Relaxed structures: Sn2PtS3Se3

A uniaxial stress strained Sn2PtS3Se3 along [0001]. Positive strain is tensile. Indices refer to the conventional cell of the ordered crystal (P3m1). The atoms and the rest of the lattice relaxed, so that the only stress is the imposed one.

Sn2PtS3Se3 (P3m1), relaxed in rVV10 (our DFT code):
{"group": "P3m1", "cell": {"a": 3.797, "c": 16.98}, "sites": [["Pt", "1a", 0, 0, 0.0099], ["S", "1b", "1/3", "2/3", 0.0794], ["S", "1c", "2/3", "1/3", 0.229], ["S", "1c", "2/3", "1/3", 0.5825], ["Se", "1b", "1/3", "2/3", 0.413], ["Se", "1b", "1/3", "2/3", 0.7671], ["Se", "1c", "2/3", "1/3", 0.933], ["Sn", "1a", 0, 0, 0.3162], ["Sn", "1a", 0, 0, 0.6698]]}

Sn2PtS3Se3 (P3m1), relaxed in r2SCAN+rVV10 (our DFT code):
{"group": "P3m1", "cell": {"a": 3.704, "c": 17.483}, "sites": [["Pt", "1a", 0, 0, 0.0095], ["S", "1b", "1/3", "2/3", 0.0765], ["S", "1c", "2/3", "1/3", 0.2343], ["S", "1c", "2/3", "1/3", 0.5859], ["Se", "1b", "1/3", "2/3", 0.4097], ["Se", "1b", "1/3", "2/3", 0.7615], ["Se", "1c", "2/3", "1/3", 0.9357], ["Sn", "1a", 0, 0, 0.3176], ["Sn", "1a", 0, 0, 0.6693]]}

Sn2PtS3Se3 (P3m1), relaxed in LDA (SIESTA) (doubtful: it relaxed to a cell whose proportions differ from the given one's by over 8%):
{"group": "P3m1", "cell": {"a": 3.724, "c": 16.01}, "sites": [["Pt", "1a", 0, 0, 0.0162], ["S", "1b", "1/3", "2/3", 0.0864], ["S", "1c", "2/3", "1/3", 0.2192], ["S", "1c", "2/3", "1/3", 0.5783], ["Se", "1b", "1/3", "2/3", 0.4123], ["Se", "1b", "1/3", "2/3", 0.7722], ["Se", "1c", "2/3", "1/3", 0.9345], ["Sn", "1a", 0, 0, 0.3108], ["Sn", "1a", 0, 0, 0.6701]]}

Sn2PtS3Se3 (P3m1), -2.4% uniaxial strain along [0001], relaxed in r2SCAN+D3(BJ) (our DFT code):
{"group": "P3m1", "cell": {"a": 3.711, "c": 17.022}, "sites": [["Pt", "1a", 0, 0, 0.0098], ["S", "1b", "1/3", "2/3", 0.0779], ["S", "1c", "2/3", "1/3", 0.232], ["S", "1c", "2/3", "1/3", 0.5845], ["Se", "1b", "1/3", "2/3", 0.411], ["Se", "1b", "1/3", "2/3", 0.7638], ["Se", "1c", "2/3", "1/3", 0.9346], ["Sn", "1a", 0, 0, 0.3169], ["Sn", "1a", 0, 0, 0.6695]]}

Sn2PtS3Se3 (P3m1), -2.4% uniaxial strain along [0001], relaxed in rVV10 (our DFT code):
{"group": "P3m1", "cell": {"a": 3.812, "c": 16.576}, "sites": [["Pt", "1a", 0, 0, 0.0099], ["S", "1b", "1/3", "2/3", 0.0803], ["S", "1c", "2/3", "1/3", 0.227], ["S", "1c", "2/3", "1/3", 0.5811], ["Se", "1b", "1/3", "2/3", 0.4145], ["Se", "1b", "1/3", "2/3", 0.7694], ["Se", "1c", "2/3", "1/3", 0.9318], ["Sn", "1a", 0, 0, 0.3158], ["Sn", "1a", 0, 0, 0.6701]]}

Sn2PtS3Se3 (P3m1), -2.4% uniaxial strain along [0001], relaxed in r2SCAN+rVV10 (our DFT code):
{"group": "P3m1", "cell": {"a": 3.713, "c": 17.062}, "sites": [["Pt", "1a", 0, 0, 0.0097], ["S", "1b", "1/3", "2/3", 0.0778], ["S", "1c", "2/3", "1/3", 0.2321], ["S", "1c", "2/3", "1/3", 0.5845], ["Se", "1b", "1/3", "2/3", 0.411], ["Se", "1b", "1/3", "2/3", 0.7638], ["Se", "1c", "2/3", "1/3", 0.9346], ["Sn", "1a", 0, 0, 0.317], ["Sn", "1a", 0, 0, 0.6695]]}

Sn2PtS3Se3 (P3m1), -2.4% uniaxial strain along [0001], relaxed in HSE06+D3(BJ) (VASP):
{"group": "P3m1", "cell": {"a": 3.677, "c": 16.199}, "sites": [["Pt", "1a", 0, 0, 0.0093], ["S", "1b", "1/3", "2/3", 0.0796], ["S", "1c", "2/3", "1/3", 0.2275], ["S", "1c", "2/3", "1/3", 0.5828], ["Se", "1b", "1/3", "2/3", 0.4136], ["Se", "1b", "1/3", "2/3", 0.7694], ["Se", "1c", "2/3", "1/3", 0.9313], ["Sn", "1a", 0, 0, 0.3154], ["Sn", "1a", 0, 0, 0.6711]]}

Sn2PtS3Se3 (P3m1), -2.4% uniaxial strain along [0001], relaxed in LDA (SIESTA) (doubtful: it relaxed to a cell whose proportions differ from the given one's by over 8%):
{"group": "P3m1", "cell": {"a": 3.742, "c": 15.627}, "sites": [["Pt", "1a", 0, 0, 0.0159], ["S", "1b", "1/3", "2/3", 0.087], ["S", "1c", "2/3", "1/3", 0.2181], ["S", "1c", "2/3", "1/3", 0.5765], ["Se", "1b", "1/3", "2/3", 0.4144], ["Se", "1b", "1/3", "2/3", 0.7739], ["Se", "1c", "2/3", "1/3", 0.9332], ["Sn", "1a", 0, 0, 0.3111], ["Sn", "1a", 0, 0, 0.6699]]}

Sn2PtS3Se3 (P3m1), -1.2% uniaxial strain along [0001], relaxed in r2SCAN+D3(BJ) (our DFT code):
{"group": "P3m1", "cell": {"a": 3.706, "c": 17.231}, "sites": [["Pt", "1a", 0, 0, 0.0097], ["S", "1b", "1/3", "2/3", 0.0773], ["S", "1c", "2/3", "1/3", 0.2331], ["S", "1c", "2/3", "1/3", 0.5852], ["Se", "1b", "1/3", "2/3", 0.4103], ["Se", "1b", "1/3", "2/3", 0.7627], ["Se", "1c", "2/3", "1/3", 0.9351], ["Sn", "1a", 0, 0, 0.3172], ["Sn", "1a", 0, 0, 0.6694]]}

Sn2PtS3Se3 (P3m1), -1.2% uniaxial strain along [0001], relaxed in rVV10 (our DFT code):
{"group": "P3m1", "cell": {"a": 3.804, "c": 16.78}, "sites": [["Pt", "1a", 0, 0, 0.01], ["S", "1b", "1/3", "2/3", 0.0799], ["S", "1c", "2/3", "1/3", 0.2279], ["S", "1c", "2/3", "1/3", 0.5818], ["Se", "1b", "1/3", "2/3", 0.4137], ["Se", "1b", "1/3", "2/3", 0.7683], ["Se", "1c", "2/3", "1/3", 0.9325], ["Sn", "1a", 0, 0, 0.316], ["Sn", "1a", 0, 0, 0.67]]}

Sn2PtS3Se3 (P3m1), -1.2% uniaxial strain along [0001], relaxed in r2SCAN+rVV10 (our DFT code):
{"group": "P3m1", "cell": {"a": 3.708, "c": 17.272}, "sites": [["Pt", "1a", 0, 0, 0.0096], ["S", "1b", "1/3", "2/3", 0.0771], ["S", "1c", "2/3", "1/3", 0.2332], ["S", "1c", "2/3", "1/3", 0.5852], ["Se", "1b", "1/3", "2/3", 0.4104], ["Se", "1b", "1/3", "2/3", 0.7626], ["Se", "1c", "2/3", "1/3", 0.9351], ["Sn", "1a", 0, 0, 0.3173], ["Sn", "1a", 0, 0, 0.6694]]}

Sn2PtS3Se3 (P3m1), -1.2% uniaxial strain along [0001], relaxed in HSE06+D3(BJ) (VASP):
{"group": "P3m1", "cell": {"a": 3.671, "c": 16.398}, "sites": [["Pt", "1a", 0, 0, 0.0091], ["S", "1b", "1/3", "2/3", 0.0789], ["S", "1c", "2/3", "1/3", 0.2286], ["S", "1c", "2/3", "1/3", 0.5835], ["Se", "1b", "1/3", "2/3", 0.413], ["Se", "1b", "1/3", "2/3", 0.7684], ["Se", "1c", "2/3", "1/3", 0.9316], ["Sn", "1a", 0, 0, 0.3158], ["Sn", "1a", 0, 0, 0.671]]}

Sn2PtS3Se3 (P3m1), -1.2% uniaxial strain along [0001], relaxed in LDA (SIESTA) (doubtful: it relaxed to a cell whose proportions differ from the given one's by over 8%):
{"group": "P3m1", "cell": {"a": 3.733, "c": 15.819}, "sites": [["Pt", "1a", 0, 0, 0.016], ["S", "1b", "1/3", "2/3", 0.0867], ["S", "1c", "2/3", "1/3", 0.2187], ["S", "1c", "2/3", "1/3", 0.5774], ["Se", "1b", "1/3", "2/3", 0.4134], ["Se", "1b", "1/3", "2/3", 0.773], ["Se", "1c", "2/3", "1/3", 0.9339], ["Sn", "1a", 0, 0, 0.311], ["Sn", "1a", 0, 0, 0.67]]}

Sn2PtS3Se3 (P3m1), +1.2% uniaxial strain along [0001], relaxed in r2SCAN+D3(BJ) (our DFT code):
{"group": "P3m1", "cell": {"a": 3.698, "c": 17.65}, "sites": [["Pt", "1a", 0, 0, 0.0096], ["S", "1b", "1/3", "2/3", 0.076], ["S", "1c", "2/3", "1/3", 0.2352], ["S", "1c", "2/3", "1/3", 0.5866], ["Se", "1b", "1/3", "2/3", 0.409], ["Se", "1b", "1/3", "2/3", 0.7605], ["Se", "1c", "2/3", "1/3", 0.9363], ["Sn", "1a", 0, 0, 0.3177], ["Sn", "1a", 0, 0, 0.6691]]}

Sn2PtS3Se3 (P3m1), +1.2% uniaxial strain along [0001], relaxed in rVV10 (our DFT code):
{"group": "P3m1", "cell": {"a": 3.79, "c": 17.187}, "sites": [["Pt", "1a", 0, 0, 0.0099], ["S", "1b", "1/3", "2/3", 0.0788], ["S", "1c", "2/3", "1/3", 0.2301], ["S", "1c", "2/3", "1/3", 0.5832], ["Se", "1b", "1/3", "2/3", 0.4123], ["Se", "1b", "1/3", "2/3", 0.766], ["Se", "1c", "2/3", "1/3", 0.9336], ["Sn", "1a", 0, 0, 0.3164], ["Sn", "1a", 0, 0, 0.6697]]}

Sn2PtS3Se3 (P3m1), +1.2% uniaxial strain along [0001], relaxed in r2SCAN+rVV10 (our DFT code):
{"group": "P3m1", "cell": {"a": 3.7, "c": 17.692}, "sites": [["Pt", "1a", 0, 0, 0.0095], ["S", "1b", "1/3", "2/3", 0.0758], ["S", "1c", "2/3", "1/3", 0.2354], ["S", "1c", "2/3", "1/3", 0.5867], ["Se", "1b", "1/3", "2/3", 0.409], ["Se", "1b", "1/3", "2/3", 0.7605], ["Se", "1c", "2/3", "1/3", 0.9363], ["Sn", "1a", 0, 0, 0.3178], ["Sn", "1a", 0, 0, 0.6691]]}

Sn2PtS3Se3 (P3m1), +1.2% uniaxial strain along [0001], relaxed in HSE06+D3(BJ) (VASP):
{"group": "P3m1", "cell": {"a": 3.661, "c": 16.796}, "sites": [["Pt", "1a", 0, 0, 0.0089], ["S", "1b", "1/3", "2/3", 0.0777], ["S", "1c", "2/3", "1/3", 0.2309], ["S", "1c", "2/3", "1/3", 0.5847], ["Se", "1b", "1/3", "2/3", 0.412], ["Se", "1b", "1/3", "2/3", 0.7661], ["Se", "1c", "2/3", "1/3", 0.9326], ["Sn", "1a", 0, 0, 0.3166], ["Sn", "1a", 0, 0, 0.6706]]}

Sn2PtS3Se3 (P3m1), +1.2% uniaxial strain along [0001], relaxed in LDA (SIESTA) (doubtful: it relaxed to a cell whose proportions differ from the given one's by over 8%):
{"group": "P3m1", "cell": {"a": 3.717, "c": 16.204}, "sites": [["Pt", "1a", 0, 0, 0.0163], ["S", "1b", "1/3", "2/3", 0.086], ["S", "1c", "2/3", "1/3", 0.2199], ["S", "1c", "2/3", "1/3", 0.5793], ["Se", "1b", "1/3", "2/3", 0.4112], ["Se", "1b", "1/3", "2/3", 0.7713], ["Se", "1c", "2/3", "1/3", 0.9351], ["Sn", "1a", 0, 0, 0.3107], ["Sn", "1a", 0, 0, 0.6702]]}

Sn2PtS3Se3 (P3m1), +2.4% uniaxial strain along [0001], relaxed in r2SCAN+D3(BJ) (our DFT code):
{"group": "P3m1", "cell": {"a": 3.695, "c": 17.859}, "sites": [["Pt", "1a", 0, 0, 0.0095], ["S", "1b", "1/3", "2/3", 0.0753], ["S", "1c", "2/3", "1/3", 0.2361], ["S", "1c", "2/3", "1/3", 0.5876], ["Se", "1b", "1/3", "2/3", 0.408], ["Se", "1b", "1/3", "2/3", 0.7597], ["Se", "1c", "2/3", "1/3", 0.9369], ["Sn", "1a", 0, 0, 0.3177], ["Sn", "1a", 0, 0, 0.6692]]}

Sn2PtS3Se3 (P3m1), +2.4% uniaxial strain along [0001], relaxed in rVV10 (our DFT code):
{"group": "P3m1", "cell": {"a": 3.785, "c": 17.391}, "sites": [["Pt", "1a", 0, 0, 0.0098], ["S", "1b", "1/3", "2/3", 0.0782], ["S", "1c", "2/3", "1/3", 0.231], ["S", "1c", "2/3", "1/3", 0.584], ["Se", "1b", "1/3", "2/3", 0.4115], ["Se", "1b", "1/3", "2/3", 0.765], ["Se", "1c", "2/3", "1/3", 0.9342], ["Sn", "1a", 0, 0, 0.3165], ["Sn", "1a", 0, 0, 0.6696]]}

Sn2PtS3Se3 (P3m1), +2.4% uniaxial strain along [0001], relaxed in r2SCAN+rVV10 (our DFT code):
{"group": "P3m1", "cell": {"a": 3.697, "c": 17.901}, "sites": [["Pt", "1a", 0, 0, 0.0094], ["S", "1b", "1/3", "2/3", 0.0752], ["S", "1c", "2/3", "1/3", 0.2363], ["S", "1c", "2/3", "1/3", 0.5874], ["Se", "1b", "1/3", "2/3", 0.4082], ["Se", "1b", "1/3", "2/3", 0.7594], ["Se", "1c", "2/3", "1/3", 0.937], ["Sn", "1a", 0, 0, 0.3179], ["Sn", "1a", 0, 0, 0.6691]]}

Sn2PtS3Se3 (P3m1), +2.4% uniaxial strain along [0001], relaxed in HSE06+D3(BJ) (VASP):
{"group": "P3m1", "cell": {"a": 3.656, "c": 16.995}, "sites": [["Pt", "1a", 0, 0, 0.0087], ["S", "1b", "1/3", "2/3", 0.077], ["S", "1c", "2/3", "1/3", 0.232], ["S", "1c", "2/3", "1/3", 0.5854], ["Se", "1b", "1/3", "2/3", 0.4114], ["Se", "1b", "1/3", "2/3", 0.765], ["Se", "1c", "2/3", "1/3", 0.9331], ["Sn", "1a", 0, 0, 0.3169], ["Sn", "1a", 0, 0, 0.6705]]}

Sn2PtS3Se3 (P3m1), +2.4% uniaxial strain along [0001], relaxed in LDA (SIESTA) (doubtful: it relaxed to a cell whose proportions differ from the given one's by over 8%):
{"group": "P3m1", "cell": {"a": 3.71, "c": 16.396}, "sites": [["Pt", "1a", 0, 0, 0.0164], ["S", "1b", "1/3", "2/3", 0.0856], ["S", "1c", "2/3", "1/3", 0.2205], ["S", "1c", "2/3", "1/3", 0.5802], ["Se", "1b", "1/3", "2/3", 0.4101], ["Se", "1b", "1/3", "2/3", 0.7705], ["Se", "1c", "2/3", "1/3", 0.9358], ["Sn", "1a", 0, 0, 0.3106], ["Sn", "1a", 0, 0, 0.6703]]}

Sn2PtS3Se3 (P3m1), +2.4% uniaxial strain along [0001], other dimensions held, relaxed in r2SCAN+D3(BJ) (our DFT code):
{"group": "P3m1", "cell": {"a": 3.702, "c": 17.859}, "sites": [["Pt", "1a", 0, 0, 0.0096], ["S", "1b", "1/3", "2/3", 0.0752], ["S", "1c", "2/3", "1/3", 0.2361], ["S", "1c", "2/3", "1/3", 0.5877], ["Se", "1b", "1/3", "2/3", 0.4078], ["Se", "1b", "1/3", "2/3", 0.7596], ["Se", "1c", "2/3", "1/3", 0.9372], ["Sn", "1a", 0, 0, 0.3176], ["Sn", "1a", 0, 0, 0.6692]]}

Sn2PtS3Se3 (P3m1), +2.4% uniaxial strain along [0001], other dimensions held, relaxed in rVV10 (our DFT code):
{"group": "P3m1", "cell": {"a": 3.797, "c": 17.391}, "sites": [["Pt", "1a", 0, 0, 0.0098], ["S", "1b", "1/3", "2/3", 0.0779], ["S", "1c", "2/3", "1/3", 0.231], ["S", "1c", "2/3", "1/3", 0.5844], ["Se", "1b", "1/3", "2/3", 0.4111], ["Se", "1b", "1/3", "2/3", 0.765], ["Se", "1c", "2/3", "1/3", 0.9345], ["Sn", "1a", 0, 0, 0.3163], ["Sn", "1a", 0, 0, 0.6699]]}

Sn2PtS3Se3 (P3m1), +2.4% uniaxial strain along [0001], other dimensions held, relaxed in r2SCAN+rVV10 (our DFT code):
{"group": "P3m1", "cell": {"a": 3.704, "c": 17.901}, "sites": [["Pt", "1a", 0, 0, 0.0095], ["S", "1b", "1/3", "2/3", 0.0751], ["S", "1c", "2/3", "1/3", 0.2363], ["S", "1c", "2/3", "1/3", 0.5877], ["Se", "1b", "1/3", "2/3", 0.4079], ["Se", "1b", "1/3", "2/3", 0.7594], ["Se", "1c", "2/3", "1/3", 0.9372], ["Sn", "1a", 0, 0, 0.3178], ["Sn", "1a", 0, 0, 0.6692]]}

Sn2PtS3Se3 (P3m1), +2.4% uniaxial strain along [0001], other dimensions held, relaxed in HSE06+D3(BJ) (VASP):
{"group": "P3m1", "cell": {"a": 3.666, "c": 16.995}, "sites": [["Pt", "1a", 0, 0, 0.0086], ["S", "1b", "1/3", "2/3", 0.0767], ["S", "1c", "2/3", "1/3", 0.2321], ["S", "1c", "2/3", "1/3", 0.5857], ["Se", "1b", "1/3", "2/3", 0.4111], ["Se", "1b", "1/3", "2/3", 0.765], ["Se", "1c", "2/3", "1/3", 0.9333], ["Sn", "1a", 0, 0, 0.3168], ["Sn", "1a", 0, 0, 0.6707]]}

Sn2PtS3Se3 (P3m1), +2.4% uniaxial strain along [0001], other dimensions held, relaxed in LDA (SIESTA) (doubtful: it relaxed to a cell whose proportions differ from the given one's by over 8%):
{"group": "P3m1", "cell": {"a": 3.724, "c": 16.396}, "sites": [["Pt", "1a", 0, 0, 0.0167], ["S", "1b", "1/3", "2/3", 0.0856], ["S", "1c", "2/3", "1/3", 0.2202], ["S", "1c", "2/3", "1/3", 0.5806], ["Se", "1b", "1/3", "2/3", 0.4093], ["Se", "1b", "1/3", "2/3", 0.7704], ["Se", "1c", "2/3", "1/3", 0.9366], ["Sn", "1a", 0, 0, 0.3101], ["Sn", "1a", 0, 0, 0.6705]]}
